Relaxed structures: Ba2CuGa3Al4

In Ba2CuGa3Al4, one Ga atom in 9 (5-fold site) was replaced by Si, Tl or Pb. All runs used one cell of 30 atoms, in which the atoms and the lattice relaxed.

Ba2CuGa3Al4 (C222), relaxed in r2SCAN:
{"group": "C222", "cell": {"a": 6.34, "b": 6.35, "c": 10.994}, "sites": [["Al", "2c", 0, 0.5, 0.5], ["Al", "2d", 0, 0, 0.5], ["Al", "4k", 0.25, 0.25, 0.1172], ["Ba", "4k", 0.25, 0.25, 0.7535], ["Cu", "2a", 0, 0, 0], ["Ga", "2b", 0, 0.5, 0], ["Ga", "4k", 0.25, 0.25, 0.3652]]}

Ba2CuGa3Al4 (C222), relaxed in PBEsol:
{"group": "C222", "cell": {"a": 6.279, "b": 6.29, "c": 10.864}, "sites": [["Al", "2c", 0, 0.5, 0.5], ["Al", "2d", 0, 0, 0.5], ["Al", "4k", 0.25, 0.25, 0.1182], ["Ba", "4k", 0.25, 0.25, 0.7533], ["Cu", "2a", 0, 0, 0], ["Ga", "2b", 0, 0.5, 0], ["Ga", "4k", 0.25, 0.25, 0.3635]]}

Ba2CuGa3Al4 (C222), relaxed in HSE06:
{"group": "C222", "cell": {"a": 6.357, "b": 6.363, "c": 11.007}, "sites": [["Al", "2c", 0, 0.5, 0.5], ["Al", "2d", 0, 0, 0.5], ["Al", "4k", 0.25, 0.25, 0.119], ["Ba", "4k", 0.25, 0.25, 0.7524], ["Cu", "2a", 0, 0, 0], ["Ga", "2b", 0, 0.5, 0], ["Ga", "4k", 0.25, 0.25, 0.3644]]}

Si substituting for Ga (5-fold site) in Ba2CuGa3Al4 (C222), 1 in 9, relaxed in r2SCAN:
30
Lattice="4.4746 4.4758 0 -8.9427 4.4693 0 0 0 10.9988" pbc="T T T"
Cu -4.47 4.471 0.003
Ga -2.233 6.709 0.002
Al -6.728 4.482 1.276
Al -2.213 4.461 1.276
Al 2.238 4.475 1.327
Ba -4.482 2.246 2.709
Ba 0.001 2.237 2.725
Ba -4.458 6.697 2.709
Ga -6.709 4.472 4.02
Ga -2.232 4.471 4.02
Ga 2.238 4.475 4.05
Al 0.009 0.011 5.507
Al -2.222 2.245 5.509
Al 2.224 2.229 5.509
Al -4.47 4.471 5.502
Al -0.007 4.462 5.507
Al -2.233 6.709 5.503
Si 0.001 2.237 6.944
Ga -4.471 2.239 6.993
Ga -4.47 6.704 6.993
Ba -6.71 4.473 8.294
Ba -2.231 4.47 8.294
Ba 2.238 4.475 8.261
Al 0.001 2.237 9.679
Al -4.471 6.714 9.708
Al 0.005 6.704 9.708
Cu -0.037 0.019 10.988
Ga -2.225 2.206 10.989
Ga 2.227 2.267 10.989
Cu 0.039 4.455 10.988

Si substituting for Ga (5-fold site) in Ba2CuGa3Al4 (C222), 1 in 9, relaxed in PBEsol:
30
Lattice="4.4374 4.4386 0 -8.8711 4.435 0 0 0 10.8435" pbc="T T T"
Cu -4.435 4.436 0.006
Ga -2.216 6.655 0.005
Al -6.67 4.445 1.272
Al -2.2 4.427 1.272
Al 2.219 4.438 1.309
Ba -4.444 2.226 2.674
Ba 0.001 2.219 2.698
Ba -4.426 6.646 2.674
Ga -6.653 4.436 3.947
Ga -2.217 4.436 3.947
Ga 2.219 4.438 3.978
Al -2.209 2.228 5.432
Al -8.861 4.442 5.432
Al -4.435 4.436 5.426
Al -0.009 4.43 5.432
Al -6.661 6.644 5.432
Al -2.216 6.655 5.425
Ga -4.437 2.223 6.913
Si 0.001 2.219 6.856
Ga -4.433 6.649 6.913
Ba 2.219 4.438 8.135
Ba -6.656 4.437 8.172
Ba -2.214 4.435 8.172
Al 0.001 2.219 9.498
Al 0.011 6.643 9.576
Al -4.444 6.668 9.576
Cu -0.024 0.043 10.83
Ga -2.183 2.197 10.833
Ga 2.184 2.241 10.833
Cu 0.025 4.395 10.83

Si substituting for Ga (5-fold site) in Ba2CuGa3Al4 (C222), 1 in 9, relaxed in HSE06:
30
Lattice="4.4805 4.4817 0 -8.9593 4.4801 0 0 0 11.0162" pbc="T T T"
Cu -4.479 4.481 0.004
Ga -2.239 6.722 0.004
Al -6.74 4.491 1.301
Al -2.218 4.47 1.301
Al 2.24 4.481 1.347
Ba 0 2.241 2.743
Ba -4.491 2.25 2.725
Ba -4.467 6.711 2.725
Ga -6.722 4.484 4.018
Ga -2.237 4.478 4.018
Ga 2.24 4.481 4.049
Al 0.009 0.017 5.521
Al -2.221 2.249 5.522
Al 2.222 2.232 5.522
Al -4.479 4.481 5.512
Al -0.008 4.464 5.521
Al -2.239 6.722 5.512
Ga -4.478 2.243 7.014
Si 0 2.241 6.963
Ga -4.481 6.718 7.014
Ba -6.722 4.482 8.296
Ba -2.237 4.48 8.296
Ba 2.24 4.481 8.259
Al 0 2.241 9.648
Al -4.483 6.732 9.708
Al 0.005 6.711 9.708
Cu -0.033 0.032 11
Ga -2.218 2.214 11.003
Ga 2.218 2.267 11.003
Cu 0.034 4.449 11

Tl substituting for Ga (5-fold site) in Ba2CuGa3Al4 (C222), 1 in 9, relaxed in r2SCAN:
30
Lattice="4.5164 4.5147 0 -9.0181 4.5 0 0 0 11.0603" pbc="T T T"
Ga -2.359 2.188 0.024
Cu 0.087 4.628 0.031
Ga -6.655 6.822 0.024
Cu -4.583 8.896 0.031
Al -6.796 4.527 1.252
Al -2.218 4.483 1.252
Al 2.261 4.512 1.377
Ba -4.528 2.27 2.697
Ba -4.485 6.74 2.697
Ba 0.002 2.255 2.758
Ga -6.759 4.497 4.01
Ga -2.254 4.513 4.01
Ga 2.261 4.512 4.042
Al -2.376 2.268 5.477
Al -4.507 4.505 5.52
Al -0.01 4.633 5.478
Al -6.637 6.742 5.477
Al -2.248 6.762 5.521
Al -4.487 8.892 5.478
Ga -4.537 2.279 7.022
Tl 0.002 2.255 7.047
Ga -4.476 6.731 7.022
Ba -6.764 4.503 8.359
Ba -2.249 4.507 8.359
Ba 2.261 4.512 8.359
Al -4.539 2.285 9.725
Al -4.475 6.725 9.725
Al 0.002 2.255 9.991
Cu -4.507 4.505 11.032
Ga -2.248 6.762 11.049

Tl substituting for Ga (5-fold site) in Ba2CuGa3Al4 (C222), 1 in 9, relaxed in PBEsol:
30
Lattice="4.4744 4.4726 0 -8.9343 4.4581 0 0 0 10.9272" pbc="T T T"
Ga -2.335 2.174 0.02
Cu 0.074 4.579 0.028
Ga -6.594 6.752 0.02
Cu -4.529 8.82 0.028
Al -2.199 4.442 1.251
Al -6.731 4.484 1.251
Al 2.24 4.47 1.361
Ba -4.483 2.245 2.671
Ba 0.002 2.234 2.719
Ba -4.447 6.681 2.671
Ga -6.694 4.454 3.941
Ga -2.235 4.472 3.941
Ga 2.24 4.47 3.978
Al -2.342 2.247 5.41
Al -0.011 4.577 5.41
Al -6.587 6.679 5.41
Al -4.444 8.821 5.41
Al -4.465 4.463 5.453
Al -2.228 6.699 5.453
Tl 0.002 2.234 6.988
Ga -4.491 2.253 6.953
Ga -4.439 6.673 6.953
Ba -6.696 4.457 8.258
Ba -2.233 4.469 8.258
Ba 2.24 4.47 8.264
Al -4.499 2.263 9.6
Al -4.431 6.663 9.6
Al 0.002 2.234 9.852
Cu -4.465 4.463 10.907
Ga -2.228 6.699 10.923

Tl substituting for Ga (5-fold site) in Ba2CuGa3Al4 (C222), 1 in 9, relaxed in HSE06:
30
Lattice="4.525 4.5232 0 -9.041 4.5142 0 0 0 11.0717" pbc="T T T"
Ga -2.35 2.212 0.023
Cu 0.064 4.628 0.026
Ga -6.688 6.822 0.023
Cu -4.577 8.93 0.026
Al -6.801 4.534 1.287
Al -2.237 4.501 1.287
Al 2.264 4.522 1.376
Ba -4.534 2.271 2.717
Ba -4.504 6.763 2.717
Ba 0.001 2.26 2.767
Ga -6.776 4.51 4.009
Ga -2.262 4.525 4.009
Ga 2.264 4.522 4.035
Al -2.37 2.272 5.484
Al -4.519 4.517 5.526
Al -0.01 4.632 5.485
Al -6.668 6.763 5.484
Al -2.257 6.779 5.527
Al -4.503 8.926 5.485
Ga -4.544 2.282 7.035
Ga -4.494 6.753 7.035
Tl 0.001 2.26 7.061
Ba -6.777 4.511 8.353
Ba -2.261 4.524 8.353
Ba 2.264 4.522 8.362
Al -4.546 2.291 9.721
Al -4.492 6.744 9.721
Al 0.001 2.26 9.955
Cu -4.519 4.517 11.052
Ga -2.257 6.779 11.064

Pb substituting for Ga (5-fold site) in Ba2CuGa3Al4 (C222), 1 in 9, relaxed in r2SCAN:
30
Lattice="4.5107 4.5066 0 -9.0078 4.493 0 0 0 11.1434" pbc="T T T"
Ga -2.392 2.176 0.03
Cu 0.102 4.646 0.038
Ga -6.611 6.819 0.03
Cu -4.595 8.856 0.038
Al -6.804 4.525 1.258
Al -2.199 4.47 1.258
Al 2.258 4.504 1.407
Ba -4.532 2.275 2.709
Ba -4.472 6.72 2.709
Ba 0.002 2.251 2.811
Ga -6.746 4.482 4.031
Ga -2.257 4.513 4.031
Ga 2.258 4.504 4.071
Al -2.411 2.275 5.493
Al -0.02 4.662 5.49
Al -6.592 6.72 5.493
Al -4.473 8.84 5.49
Al -4.502 4.498 5.561
Al -2.246 6.751 5.563
Ga -4.539 2.281 7.081
Pb 0.002 2.251 7.078
Ga -4.464 6.714 7.081
Ba -6.758 4.497 8.432
Ba -2.245 4.498 8.432
Ba 2.258 4.504 8.433
Al -4.542 2.283 9.78
Al -4.461 6.712 9.78
Al 0.002 2.251 10.166
Cu -4.502 4.498 11.1
Ga -2.246 6.751 11.129

Pb substituting for Ga (5-fold site) in Ba2CuGa3Al4 (C222), 1 in 9, relaxed in PBEsol:
30
Lattice="4.4747 4.4695 0 -8.9433 4.4634 0 0 0 10.9715" pbc="T T T"
Ga -2.374 2.155 0.025
Cu 0.098 4.604 0.034
Ga -6.567 6.775 0.025
Cu -4.565 8.796 0.034
Al -2.183 4.433 1.243
Al -6.758 4.498 1.243
Al 2.238 4.468 1.397
Ba -4.495 2.256 2.672
Ba -4.446 6.674 2.672
Ba 0.001 2.234 2.768
Ga -6.694 4.448 3.944
Ga -2.248 4.483 3.944
Ga 2.238 4.468 4.014
Al -2.39 2.269 5.409
Al -0.032 4.622 5.405
Al -6.551 6.662 5.409
Al -4.434 8.779 5.405
Al -4.471 4.465 5.472
Al -2.233 6.7 5.473
Pb 0.001 2.234 6.995
Ga -4.508 2.267 6.986
Ga -4.434 6.663 6.986
Ba -6.707 4.463 8.302
Ba -2.235 4.468 8.302
Ba 2.238 4.468 8.295
Al -4.514 2.271 9.624
Al -4.427 6.66 9.624
Al 0.001 2.234 9.991
Cu -4.471 4.465 10.939
Ga -2.233 6.7 10.966

Pb substituting for Ga (5-fold site) in Ba2CuGa3Al4 (C222), 1 in 9, relaxed in HSE06:
30
Lattice="4.5156 4.5133 0 -9.022 4.5041 0 0 0 11.1606" pbc="T T T"
Ga -2.383 2.2 0.029
Cu 0.083 4.646 0.031
Ga -6.636 6.815 0.029
Cu -4.587 8.881 0.031
Al -6.81 4.528 1.295
Al -2.209 4.486 1.295
Al 2.259 4.512 1.407
Ba -4.532 2.274 2.73
Ba -4.487 6.74 2.73
Ba 0.002 2.255 2.816
Ga -6.756 4.492 4.029
Ga -2.263 4.522 4.029
Ga 2.259 4.512 4.067
Al -2.401 2.278 5.505
Al -0.019 4.656 5.502
Al -6.618 6.736 5.505
Al -4.484 8.871 5.502
Al -4.51 4.507 5.57
Al -2.252 6.764 5.572
Ga -4.541 2.283 7.099
Pb 0.002 2.255 7.1
Ga -4.478 6.731 7.099
Ba -6.765 4.502 8.432
Ba -2.254 4.513 8.432
Ba 2.259 4.512 8.444
Al -4.546 2.286 9.78
Al -4.473 6.728 9.78
Al 0.002 2.255 10.129
Cu -4.51 4.507 11.128
Ga -2.252 6.764 11.151
